Relaxed structures: KCu3O2

One point defect at a time was put into KCu3O2: O vacancy; Cu vacancy; Cu interstitial. The perfect cell has 24 atoms. Its lattice was held, and the atoms relaxed.

A neutral O vacancy in KCu3O2 (R-3m), 24-atom cell, relaxed in PBEsol (GPAW):
{"group": "R3m", "cell": {"a": 12.293, "c": 9.002}, "sites": [["Cu", "9b", 0.0653, 0.1305, 0.1083], ["Cu", "9b", 0.1677, 0.0838, 0.8461], ["Cu", "18c", 0.0835, 0.4086, 0.1781], ["K", "3a", 0, 0, 0.4887], ["K", "9b", 0.1711, 0.3423, 0.8418], ["O", "3a", 0, 0, 0.7832], ["O", "9b", 0.0072, 0.5036, 0.2186], ["O", "9b", 0.0223, 0.5111, 0.7998]]}

A neutral Cu vacancy in KCu3O2 (R-3m), 24-atom cell, spin-polarized, relaxed in PBEsol (GPAW):
{"group": "C2/m", "cell": {"a": 9.294, "b": 12.293, "c": 7.705, "beta": 116.87}, "sites": [["Cu", "2a", 0, 0, 0], ["Cu", "4f", 0.25, 0.25, 0.5], ["Cu", "8j", 0.0811, 0.1201, 0.7198], ["Cu", "8j", 0.1844, 0.3679, 0.7653], ["K", "4g", 0, 0.332, 0], ["K", "4i", 0.1927, 0.5, 0.4334], ["O", "4i", 0.0256, 0, 0.2536], ["O", "4i", 0.1166, 0.5, 0.8047], ["O", "8j", 0.2227, 0.226, 0.7188]]}

A neutral Cu interstitial in KCu3O2 (R-3m), 24-atom cell, relaxed in PBEsol (GPAW):
25
Lattice="0 -7.0973 -3.0005 -6.1464 -3.5486 3.0005 -6.1464 3.5486 -3.0005" pbc="T T T"
Cu -5.948 -3.663 -5.824
Cu -7.682 -2.662 -4.499
Cu -6.162 -5.474 -4.059
Cu -4.487 -2.573 -4.059
O -6.105 -3.573 -3.879
O -3.113 -5.3 -2.12
Cu -4.732 -6.298 -1.94
O -9.21 -5.331 -1.948
Cu -3.059 -3.399 -1.94
O -6.135 -0.004 -1.948
Cu -6.259 -8.856 -1.458
Cu -7.683 -6.21 -1.504
Cu -9.108 -3.565 -1.541
Cu -7.613 -0.976 -1.541
Cu -4.61 -0.888 -1.504
Cu -1.606 -0.797 -1.458
O -9.284 -1.737 -1.3
K -6.045 -3.607 -1.245
O -6.157 -7.09 -1.056
O -3.085 -1.769 -1.056
Cu -3.271 -5.209 -0.175
K -9.322 -1.715 1.247
O -6.081 -3.587 1.302
K -5.915 -6.694 1.499
K -3.306 -2.177 1.499
